Trigonal Ge2Sc2STe4 from first principles

Ge2Sc2STe4 was built from Ge2Bi2STe4 (R3m; itself made from Ge2Bi2Te5 by substitution) by replacing Bi by Sc.

VASP relaxed the cell in rev-vdW-DF2, with PBE PAW potentials (S, Sc_sv, Ge_d, Te), a 500 eV cutoff, Gaussian smearing of 0.1 eV.

Computing times, on virtual CPUs of a shared server
Method | k-points | One run
rev-vdW-DF2 (VASP) | 9×9×9 | 3.6 min on 16 CPUs
One run is the wall time to compute the 9-atom cell from scratch, at fixed geometry with those k-points, plus any analysis of its bands, orbitals and charges, which differs between methods.

Spin-orbit coupling is left out of the properties listed below, though the crystal holds Te. The formation energy's elemental references include the S8 molecule.

The crystal is trigonal (R3m). Its primitive cell in fractional coordinates:
a, b, c = 4.019, 4.019, 17.789 Å; α, β, γ = 90°, 96.49°, 120°
S 0.2046 0.6023 0.8069
Ge 0.8309 0.9154 0.7463
Ge 0.0166 0.5083 0.525
Te 0.7887 0.3943 0.183
Te 0.4082 0.2041 0.6123
Te 0.5883 0.7942 0.3825
Te 0.9886 0.9943 0.9828
Sc 0.1923 0.0962 0.2885
Sc 0.3817 0.6909 0.0726

Sc has 6 Te at 2.81 to 3.03 Å.

Method | Band gap (eV) | Formation energy (eV/atom) | Volume per atom (Å³)
rev-vdW-DF2 | 0.02 | −0.724 | 27.41